Crystal record: Ga5AlN4As2 (P3m1)

The starting structure is that of GaN (P6_3mc), with 1/6 of the Ga replaced by Al and 1/3 of the N replaced by As in one ordered arrangement.

PBEsol: plane-wave DFT (VASP), gave the structure
PET-MAD-S 1.6: machine-learned potential, relaxed for itself

Computing times, on virtual CPUs of a shared Intel Xeon server
Method | k-points | One run
PBEsol (VASP) | 8×8×2 | not given
r2SCAN (GPAW) | 8×8×2 | 5.9 min on 8 CPUs
HSE03 (VASP) | 5×5×1 | not given
PET-MAD-S 1.6 | n/a | under 1 s on 1 CPU
One run is the wall time to compute the 12-atom cell from scratch, at fixed geometry with those k-points, plus any analysis of its bands, orbitals and charges, which differs between methods.

The hardness isn't simulated, but is estimated as 0.151 times the shear modulus, by Teter's empirical rule. In tests on known covalent crystals, that was typically within 20% of the measured hardness, and at times 50% off. It leaves out the hardening of real samples by alloying, dopants and other defects.

The crystal is trigonal (P3m1). Its primitive cell in POSCAR format:
Ga5AlN4As2
1.0
0 2.9432 1.6993
0 -2.9432 1.6993
17.4695 0 0
N Al Ga As
4 1 5 2
Direct
0.3333 0.6667 0.8976
0.3333 0.6667 0.5412
0.6667 0.3333 0.0423
0.3333 0.6667 0.1872
0.3333 0.6667 0.2947
0.6667 0.3333 0.8672
0.3333 0.6667 0.6525
0.6667 0.3333 0.5096
0.6667 0.3333 0.1543
0.3333 0.6667 0.0104
0.6667 0.3333 0.7246
0.6667 0.3333 0.3683

Formation energy (eV/atom): PBEsol gives −0.266, PET-MAD-S 1.6 gives −0.336
Volume per atom (Å³): PBEsol gives 14.56, PET-MAD-S 1.6 gives 14.53
Bulk modulus (GPa): PBEsol gives 115, PET-MAD-S 1.6 gives 122
Vickers hardness estimate (GPa): PBEsol gives 8.4, PET-MAD-S 1.6 gives 8.8

It has no band gap in PBEsol.

At 0 K, PET-MAD-S 1.6 finds no imaginary vibration in a supercell of 48 atoms.